Relaxed structures: LiLu2NbO6

Biaxial strain was applied to LiLu2NbO6 in the (010) plane. Positive strain is tensile. The atoms and the rest of the lattice relaxed, so that the only stress is the imposed one.

LiLu2NbO6 (P21/c), relaxed in r2SCAN+SOC:
{"group": "P2_1/c", "cell": {"a": 5.245, "b": 5.517, "c": 9.336, "beta": 121.2}, "sites": [["Li", "2a", 0, 0, 0], ["Lu", "4e", 0.2038, 0.568, 0.2392], ["Nb", "2d", 0.5, 0, 0.5], ["O", "4e", 0.1418, 0.6938, 0.9407], ["O", "4e", 0.2279, 0.2116, 0.9115], ["O", "4e", 0.4215, 0.572, 0.7727]]}

LiLu2NbO6 (P21/c), -1.6% biaxial strain in the (010) plane, relaxed in HSE06:
{"group": "P2_1/c", "cell": {"a": 5.171, "b": 5.56, "c": 9.283, "beta": 121.01}, "sites": [["Li", "2a", 0, 0, 0], ["Lu", "4e", 0.2056, 0.5698, 0.2417], ["Nb", "2d", 0.5, 0, 0.5], ["O", "4e", 0.1409, 0.6922, 0.9406], ["O", "4e", 0.2317, 0.2126, 0.9144], ["O", "4e", 0.4168, 0.5686, 0.772]]}

LiLu2NbO6 (P21/c), -1.6% biaxial strain in the (010) plane, relaxed in PBEsol:
{"group": "P2_1/c", "cell": {"a": 5.141, "b": 5.567, "c": 9.131, "beta": 121.28}, "sites": [["Li", "2a", 0, 0, 0], ["Lu", "4e", 0.2069, 0.5737, 0.2421], ["Nb", "2d", 0.5, 0, 0.5], ["O", "4e", 0.1349, 0.6895, 0.9403], ["O", "4e", 0.2364, 0.208, 0.9173], ["O", "4e", 0.4091, 0.5646, 0.7651]]}

LiLu2NbO6 (P21/c), -1.6% biaxial strain in the (010) plane, relaxed in r2SCAN:
{"group": "P2_1/c", "cell": {"a": 5.163, "b": 5.579, "c": 9.184, "beta": 121.23}, "sites": [["Li", "2a", 0, 0, 0], ["Lu", "4e", 0.2071, 0.5727, 0.2421], ["Nb", "2d", 0.5, 0, 0.5], ["O", "4e", 0.1361, 0.6895, 0.9403], ["O", "4e", 0.2359, 0.2088, 0.9169], ["O", "4e", 0.4106, 0.5653, 0.7665]]}

LiLu2NbO6 (P21/c), -1.6% biaxial strain in the (010) plane, relaxed in r2SCAN+SOC:
{"group": "P2_1/c", "cell": {"a": 5.161, "b": 5.575, "c": 9.187, "beta": 121.19}, "sites": [["Li", "2a", 0, 0, 0], ["Lu", "4e", 0.2069, 0.5726, 0.2421], ["Nb", "2d", 0.5, 0, 0.5], ["O", "4e", 0.1361, 0.6897, 0.9402], ["O", "4e", 0.2354, 0.2088, 0.9166], ["O", "4e", 0.4113, 0.5657, 0.7668]]}

LiLu2NbO6 (P21/c), -0.8% biaxial strain in the (010) plane, relaxed in HSE06:
{"group": "P2_1/c", "cell": {"a": 5.213, "b": 5.531, "c": 9.359, "beta": 121.01}, "sites": [["Li", "2a", 0, 0, 0], ["Lu", "4e", 0.2041, 0.5674, 0.2403], ["Nb", "2d", 0.5, 0, 0.5], ["O", "4e", 0.1438, 0.6944, 0.9408], ["O", "4e", 0.228, 0.2141, 0.9118], ["O", "4e", 0.4223, 0.572, 0.775]]}

LiLu2NbO6 (P21/c), -0.8% biaxial strain in the (010) plane, relaxed in PBEsol:
{"group": "P2_1/c", "cell": {"a": 5.183, "b": 5.536, "c": 9.205, "beta": 121.28}, "sites": [["Li", "2a", 0, 0, 0], ["Lu", "4e", 0.2053, 0.5714, 0.2407], ["Nb", "2d", 0.5, 0, 0.5], ["O", "4e", 0.1379, 0.6918, 0.9403], ["O", "4e", 0.2323, 0.2094, 0.9148], ["O", "4e", 0.4142, 0.5674, 0.768]]}

LiLu2NbO6 (P21/c), -0.8% biaxial strain in the (010) plane, relaxed in r2SCAN:
{"group": "P2_1/c", "cell": {"a": 5.205, "b": 5.55, "c": 9.259, "beta": 121.23}, "sites": [["Li", "2a", 0, 0, 0], ["Lu", "4e", 0.2056, 0.5704, 0.2407], ["Nb", "2d", 0.5, 0, 0.5], ["O", "4e", 0.1391, 0.6916, 0.9405], ["O", "4e", 0.232, 0.2101, 0.9144], ["O", "4e", 0.4157, 0.5683, 0.7694]]}

LiLu2NbO6 (P21/c), -0.8% biaxial strain in the (010) plane, relaxed in r2SCAN+SOC:
{"group": "P2_1/c", "cell": {"a": 5.203, "b": 5.546, "c": 9.262, "beta": 121.19}, "sites": [["Li", "2a", 0, 0, 0], ["Lu", "4e", 0.2053, 0.5703, 0.2406], ["Nb", "2d", 0.5, 0, 0.5], ["O", "4e", 0.139, 0.6918, 0.9404], ["O", "4e", 0.2315, 0.2102, 0.9141], ["O", "4e", 0.4164, 0.5687, 0.7697]]}

LiLu2NbO6 (P21/c), +0.8% biaxial strain in the (010) plane, relaxed in HSE06:
{"group": "P2_1/c", "cell": {"a": 5.297, "b": 5.479, "c": 9.51, "beta": 121.01}, "sites": [["Li", "2a", 0, 0, 0], ["Lu", "4e", 0.2016, 0.5627, 0.2376], ["Nb", "2d", 0.5, 0, 0.5], ["O", "4e", 0.1495, 0.6983, 0.9417], ["O", "4e", 0.2214, 0.2174, 0.9064], ["O", "4e", 0.433, 0.5796, 0.7814]]}

LiLu2NbO6 (P21/c), +0.8% biaxial strain in the (010) plane, relaxed in PBEsol:
{"group": "P2_1/c", "cell": {"a": 5.267, "b": 5.479, "c": 9.353, "beta": 121.28}, "sites": [["Li", "2a", 0, 0, 0], ["Lu", "4e", 0.2024, 0.5667, 0.2381], ["Nb", "2d", 0.5, 0, 0.5], ["O", "4e", 0.1436, 0.6959, 0.9406], ["O", "4e", 0.2251, 0.2123, 0.9099], ["O", "4e", 0.4246, 0.5739, 0.774]]}

LiLu2NbO6 (P21/c), +0.8% biaxial strain in the (010) plane, relaxed in r2SCAN:
{"group": "P2_1/c", "cell": {"a": 5.289, "b": 5.494, "c": 9.408, "beta": 121.23}, "sites": [["Li", "2a", 0, 0, 0], ["Lu", "4e", 0.2027, 0.5658, 0.2378], ["Nb", "2d", 0.5, 0, 0.5], ["O", "4e", 0.1447, 0.6955, 0.9412], ["O", "4e", 0.2249, 0.2131, 0.9092], ["O", "4e", 0.4259, 0.575, 0.7755]]}

LiLu2NbO6 (P21/c), +0.8% biaxial strain in the (010) plane, relaxed in r2SCAN+SOC:
{"group": "P2_1/c", "cell": {"a": 5.287, "b": 5.491, "c": 9.411, "beta": 121.19}, "sites": [["Li", "2a", 0, 0, 0], ["Lu", "4e", 0.2024, 0.5657, 0.2378], ["Nb", "2d", 0.5, 0, 0.5], ["O", "4e", 0.1446, 0.6957, 0.9411], ["O", "4e", 0.2245, 0.2131, 0.9089], ["O", "4e", 0.4266, 0.5755, 0.7758]]}

LiLu2NbO6 (P21/c), +1.6% biaxial strain in the (010) plane, relaxed in HSE06:
{"group": "P2_1/c", "cell": {"a": 5.339, "b": 5.454, "c": 9.585, "beta": 121.01}, "sites": [["Li", "2a", 0, 0, 0], ["Lu", "4e", 0.2004, 0.5603, 0.236], ["Nb", "2d", 0.5, 0, 0.5], ["O", "4e", 0.1522, 0.6998, 0.9427], ["O", "4e", 0.2185, 0.2192, 0.9034], ["O", "4e", 0.4383, 0.5841, 0.7846]]}

LiLu2NbO6 (P21/c), +1.6% biaxial strain in the (010) plane, relaxed in PBEsol:
{"group": "P2_1/c", "cell": {"a": 5.308, "b": 5.453, "c": 9.428, "beta": 121.28}, "sites": [["Li", "2a", 0, 0, 0], ["Lu", "4e", 0.2011, 0.5645, 0.2368], ["Nb", "2d", 0.5, 0, 0.5], ["O", "4e", 0.1463, 0.6978, 0.941], ["O", "4e", 0.2218, 0.2138, 0.9073], ["O", "4e", 0.4298, 0.5775, 0.7771]]}

LiLu2NbO6 (P21/c), +1.6% biaxial strain in the (010) plane, relaxed in r2SCAN:
{"group": "P2_1/c", "cell": {"a": 5.331, "b": 5.469, "c": 9.483, "beta": 121.23}, "sites": [["Li", "2a", 0, 0, 0], ["Lu", "4e", 0.2013, 0.5635, 0.2364], ["Nb", "2d", 0.5, 0, 0.5], ["O", "4e", 0.1474, 0.6972, 0.9418], ["O", "4e", 0.2217, 0.2147, 0.9065], ["O", "4e", 0.431, 0.5789, 0.7786]]}

LiLu2NbO6 (P21/c), +1.6% biaxial strain in the (010) plane, relaxed in r2SCAN+SOC:
{"group": "P2_1/c", "cell": {"a": 5.329, "b": 5.465, "c": 9.486, "beta": 121.19}, "sites": [["Li", "2a", 0, 0, 0], ["Lu", "4e", 0.2011, 0.5633, 0.2363], ["Nb", "2d", 0.5, 0, 0.5], ["O", "4e", 0.1474, 0.6973, 0.9418], ["O", "4e", 0.2214, 0.2147, 0.9061], ["O", "4e", 0.4317, 0.5795, 0.7789]]}

LiLu2NbO6 (P21/c), +1.6% biaxial strain in the (010) plane, other dimensions held, relaxed in HSE06:
{"group": "P2_1/c", "cell": {"a": 5.339, "b": 5.505, "c": 9.585, "beta": 121.01}, "sites": [["Li", "2a", 0, 0, 0], ["Lu", "4e", 0.2007, 0.5607, 0.2363], ["Nb", "2d", 0.5, 0, 0.5], ["O", "4e", 0.1523, 0.6982, 0.943], ["O", "4e", 0.219, 0.2203, 0.9026], ["O", "4e", 0.4392, 0.5854, 0.7849]]}

LiLu2NbO6 (P21/c), +1.6% biaxial strain in the (010) plane, other dimensions held, relaxed in PBEsol:
{"group": "P2_1/c", "cell": {"a": 5.308, "b": 5.507, "c": 9.428, "beta": 121.28}, "sites": [["Li", "2a", 0, 0, 0], ["Lu", "4e", 0.2014, 0.565, 0.2372], ["Nb", "2d", 0.5, 0, 0.5], ["O", "4e", 0.1463, 0.6961, 0.9412], ["O", "4e", 0.2225, 0.215, 0.9065], ["O", "4e", 0.4307, 0.579, 0.7774]]}

LiLu2NbO6 (P21/c), +1.6% biaxial strain in the (010) plane, other dimensions held, relaxed in r2SCAN:
{"group": "P2_1/c", "cell": {"a": 5.331, "b": 5.521, "c": 9.483, "beta": 121.23}, "sites": [["Li", "2a", 0, 0, 0], ["Lu", "4e", 0.2018, 0.5639, 0.2368], ["Nb", "2d", 0.5, 0, 0.5], ["O", "4e", 0.1474, 0.6955, 0.942], ["O", "4e", 0.2224, 0.2158, 0.9057], ["O", "4e", 0.4319, 0.5803, 0.7788]]}

LiLu2NbO6 (P21/c), +1.6% biaxial strain in the (010) plane, other dimensions held, relaxed in r2SCAN+SOC:
{"group": "P2_1/c", "cell": {"a": 5.329, "b": 5.517, "c": 9.486, "beta": 121.19}, "sites": [["Li", "2a", 0, 0, 0], ["Lu", "4e", 0.2015, 0.5638, 0.2367], ["Nb", "2d", 0.5, 0, 0.5], ["O", "4e", 0.1474, 0.6957, 0.9421], ["O", "4e", 0.222, 0.2159, 0.9053], ["O", "4e", 0.4326, 0.5809, 0.7792]]}
